Relaxed structures: HgSnBi2

The Sn and Hg atoms of HgSnBi2 were arranged in different patterns on the sites that they share. All patterns used one cell of 16 atoms with 8 of these sites, and the atoms and the lattice relaxed.

HgSnBi2 (P42/mmc), unstable to distortion according to a learned potential, relaxed in PBEsol:
{"group": "P4_2/mmc", "cell": {"a": 7.206, "c": 8.477}, "sites": [["Bi", "8n", 0.2476, 0.2476, 0.25], ["Hg", "2a", 0, 0, 0], ["Hg", "2d", 0, 0.5, 0.5], ["Sn", "2b", 0.5, 0.5, 0], ["Sn", "2c", 0, 0.5, 0]]}

HgSnBi2 (Pm-3m), relaxed in PBEsol:
{"group": "Pm-3m", "cell": {"a": 7.615}, "sites": [["Bi", "8g", 0.2516, 0.2516, 0.2516], ["Hg", "1a", 0, 0, 0], ["Hg", "3d", 0, 0, 0.5], ["Sn", "1b", 0.5, 0.5, 0.5], ["Sn", "3c", 0, 0.5, 0.5]]}

HgSnBi2 (P4/mmm), relaxed in r2SCAN:
{"group": "P4/mmm", "cell": {"a": 4.041, "c": 7.545}, "sites": [["Bi", "2h", 0.5, 0.5, 0.2907], ["Hg", "1a", 0, 0, 0], ["Sn", "1b", 0, 0, 0.5]]}

HgSnBi2 (P4/mmm), relaxed in PBEsol:
{"group": "P4/mmm", "cell": {"a": 4.02, "c": 6.852}, "sites": [["Bi", "2h", 0.5, 0.5, 0.2487], ["Hg", "1a", 0, 0, 0], ["Sn", "1b", 0, 0, 0.5]]}
